Relaxed structures: ZrAlMoN3

Films of ZrAlMoN3 with (110) faces were cut to different thicknesses. Each has the bulk's composition, and bare surfaces. The in-plane lattice was held at the bulk's, and all atoms relaxed.

ZrAlMoN3 (I4mm), relaxed in LDA (CP2K):
{"group": "I4mm", "cell": {"a": 3.032, "c": 12.933}, "sites": [["Al", "2a", 0, 0, 0.0004], ["Mo", "2a", 0, 0, 0.671], ["N", "2a", 0, 0, 0.149], ["N", "2a", 0, 0, 0.5044], ["N", "2a", 0, 0, 0.8484], ["Zr", "2a", 0, 0, 0.3268]]}

The (110) surface of ZrAlMoN3 (I4mm), 4.3 Å film, relaxed in r2SCAN (VASP):
12
Lattice="4.3292 0 0 -2.1646 6.5696 0 0 0 15.156" pbc="T T F"
N 2.165 1.976 6.358
Zr 2.165 4.272 6.449
N 0 4.567 6.539
N 0 0.072 6.564
Al 2.165 0.021 6.656
Mo 0 2.23 6.68
Al 0 0.021 8.5
Mo 2.165 2.23 8.476
N 2.165 0.072 8.593
N 2.165 4.567 8.617
Zr 0 4.272 8.707
N 0 1.976 8.798

The (110) surface of ZrAlMoN3 (I4mm), 4.3 Å film, relaxed in PBEsol (VASP):
12
Lattice="4.312 0 0 -2.156 6.522 0 0 0 15.156" pbc="T T F"
N 2.156 1.98 6.36
Zr 2.156 4.244 6.448
N 0 4.506 6.547
Al 2.156 0.022 6.648
N 0 0.075 6.557
Mo 0 2.216 6.681
Al 0 0.022 8.508
Mo 2.156 2.216 8.475
N 2.156 0.075 8.599
N 2.156 4.506 8.609
Zr 0 4.244 8.708
N 0 1.98 8.796

The (110) surface of ZrAlMoN3 (I4mm), 4.3 Å film, relaxed in LDA (CP2K):
12
Lattice="4.2876 0 0 -2.1438 6.4668 0 0 0 15.156" pbc="T T F"
N 2.144 1.953 6.378
Zr 2.144 4.216 6.453
Al 2.144 0.016 6.648
N 0 0.071 6.573
N 0 4.475 6.561
Mo 0 2.202 6.676
Al 0 0.016 8.508
Mo 2.144 2.202 8.48
N 2.144 0.071 8.583
N 2.144 4.475 8.595
Zr 0 4.216 8.703
N 0 1.953 8.778

The (110) surface of ZrAlMoN3 (I4mm), 6.5 Å film, relaxed in r2SCAN (VASP):
18
Lattice="4.3292 0 0 -2.1646 6.5696 0 0 0 17.312" pbc="T T F"
N 2.165 1.972 6.383
N 0 4.568 6.369
Zr 2.165 4.304 6.508
Al 2.165 0.025 6.685
N 0 0.051 6.667
Mo 0 2.203 6.703
N 2.165 0.053 8.656
N 0 2.001 8.656
Mo 2.165 2.284 8.656
Zr 0 4.306 8.656
N 2.165 4.555 8.656
Al 2.165 6.541 8.656
Al 2.165 0.025 10.627
N 0 0.051 10.645
Mo 0 2.203 10.609
Zr 2.165 4.304 10.804
N 2.165 1.972 10.929
N 0 4.568 10.943

The (110) surface of ZrAlMoN3 (I4mm), 6.5 Å film, relaxed in PBEsol (VASP):
18
Lattice="4.312 0 0 -2.156 6.522 0 0 0 17.312" pbc="T T F"
N 2.156 1.972 6.386
N 0 4.503 6.372
Zr 2.156 4.269 6.516
Al 2.156 0.022 6.67
N 0 0.056 6.656
Mo 0 2.189 6.711
N 2.156 0.064 8.656
N 0 2.018 8.656
Mo 2.156 2.265 8.656
Zr 0 4.284 8.656
N 2.156 4.507 8.656
Al 2.156 6.495 8.656
Al 2.156 0.022 10.642
Mo 0 2.189 10.601
N 0 0.056 10.656
Zr 2.156 4.269 10.796
N 2.156 1.972 10.926
N 0 4.503 10.94

The (110) surface of ZrAlMoN3 (I4mm), 6.5 Å film, relaxed in LDA (CP2K):
18
Lattice="4.2876 0 0 -2.1438 6.4668 0 0 0 17.312" pbc="T T F"
N 2.144 1.952 6.405
N 0 4.476 6.395
Zr 2.144 4.247 6.527
Al 2.144 0.017 6.679
N 0 0.053 6.673
Mo 0 2.181 6.706
N 2.144 0.059 8.656
N 0 1.963 8.656
Mo 2.144 2.244 8.656
Zr 0 4.24 8.656
N 2.144 4.47 8.656
Al 2.144 6.439 8.656
Al 2.144 0.017 10.633
N 0 0.053 10.639
Mo 0 2.181 10.606
Zr 2.144 4.247 10.785
N 2.144 1.952 10.907
N 0 4.476 10.917

The (110) surface of ZrAlMoN3 (I4mm), 8.6 Å film, relaxed in r2SCAN (VASP):
24
Lattice="4.3292 0 0 -2.1646 6.5696 0 0 0 19.468" pbc="T T F"
N 2.165 1.954 6.324
N 0 4.594 6.36
Zr 2.165 4.323 6.477
Al 2.165 0.023 6.708
N 0 0.067 6.708
Mo 0 2.201 6.715
Mo 2.165 2.266 8.553
Zr 0 4.272 8.642
N 2.165 4.56 8.604
Al 0 0.009 8.708
N 2.165 0.039 8.692
N 0 1.971 8.743
N 2.165 1.971 10.725
N 0 0.039 10.776
Al 2.165 0.009 10.76
Zr 2.165 4.272 10.826
Mo 0 2.266 10.915
N 0 4.56 10.864
Al 0 0.023 12.76
N 2.165 0.067 12.76
Mo 2.165 2.201 12.753
Zr 0 4.323 12.991
N 0 1.954 13.144
N 2.165 4.594 13.108

The (110) surface of ZrAlMoN3 (I4mm), 8.6 Å film, relaxed in PBEsol (VASP):
24
Lattice="4.312 0 0 -2.156 6.522 0 0 0 19.468" pbc="T T F"
N 2.156 1.958 6.352
N 0 4.527 6.376
Zr 2.156 4.282 6.49
Al 2.156 0.02 6.698
N 0 0.071 6.693
Mo 0 2.193 6.729
Mo 2.156 2.25 8.571
N 2.156 4.515 8.605
Al 0 0.006 8.701
N 2.156 0.051 8.693
N 0 1.967 8.741
Zr 0 4.25 8.65
N 2.156 1.967 10.727
Al 2.156 0.006 10.767
N 0 0.051 10.775
Zr 2.156 4.25 10.818
Mo 0 2.25 10.897
N 0 4.515 10.863
Mo 2.156 2.193 12.739
Al 0 0.02 12.77
N 2.156 0.071 12.775
Zr 0 4.282 12.978
N 0 1.958 13.116
N 2.156 4.527 13.092

The (110) surface of ZrAlMoN3 (I4mm), 8.6 Å film, relaxed in LDA (CP2K):
24
Lattice="4.2876 0 0 -2.1438 6.4668 0 0 0 19.468" pbc="T T F"
N 2.144 1.937 6.374
N 0 4.494 6.406
Zr 2.144 4.255 6.508
Al 2.144 0.016 6.71
N 0 0.067 6.718
Mo 0 2.176 6.74
Mo 2.144 2.232 8.579
N 2.144 4.479 8.611
Al 0 0.003 8.708
N 2.144 0.047 8.696
N 0 1.943 8.747
Zr 0 4.218 8.658
N 2.144 1.943 10.721
N 0 0.047 10.772
Al 2.144 0.003 10.76
Zr 2.144 4.218 10.81
Mo 0 2.232 10.889
N 0 4.479 10.857
N 2.144 0.067 12.75
Mo 2.144 2.176 12.728
Al 0 0.016 12.758
Zr 0 4.255 12.96
N 0 1.937 13.094
N 2.144 4.494 13.062
